Relaxed structures: HfSnO4

Biaxial strain was applied to HfSnO4 in the (100) plane. Positive strain is tensile. Indices refer to the conventional cell of the ordered crystal (Cmmm). On the tetragonal axes of the simpler crystal in which Sn and Hf aren't told apart, (100) is of the type {110}. The atoms and the rest of the lattice relaxed, so that the only stress is the imposed one.

HfSnO4 (Cmmm), -0.8% biaxial strain in the (100) plane, relaxed in PBE (VASP):
{"group": "Cmmm", "cell": {"a": 6.842, "b": 6.87, "c": 3.197}, "sites": [["Hf", "2c", 0, 0.5, 0.5], ["O", "4h", 0.1953, 0, 0.5], ["O", "4i", 0, 0.3059, 0], ["Sn", "2a", 0, 0, 0]]}

HfSnO4 (Cmmm), +0.8% biaxial strain in the (100) plane, relaxed in PBE (VASP):
{"group": "Cmmm", "cell": {"a": 6.824, "b": 6.952, "c": 3.248}, "sites": [["Hf", "2c", 0, 0.5, 0.5], ["O", "4g", 0.1929, 0.5, 0], ["O", "4j", 0, 0.1952, 0.5], ["Sn", "2a", 0, 0, 0]]}

HfSnO4 (Cmmm), +1.6% biaxial strain in the (100) plane, relaxed in PBE (VASP):
{"group": "Cmmm", "cell": {"a": 6.801, "b": 7.008, "c": 3.274}, "sites": [["Hf", "2c", 0, 0.5, 0.5], ["O", "4g", 0.1923, 0.5, 0], ["O", "4j", 0, 0.1952, 0.5], ["Sn", "2a", 0, 0, 0]]}

HfSnO4 (Cmmm), +1.6% biaxial strain in the (100) plane, other dimensions held, relaxed in PBE (VASP):
{"group": "Cmmm", "cell": {"a": 6.847, "b": 7.008, "c": 3.274}, "sites": [["Hf", "2c", 0, 0.5, 0.5], ["O", "4g", 0.1921, 0.5, 0], ["O", "4j", 0, 0.195, 0.5], ["Sn", "2a", 0, 0, 0]]}
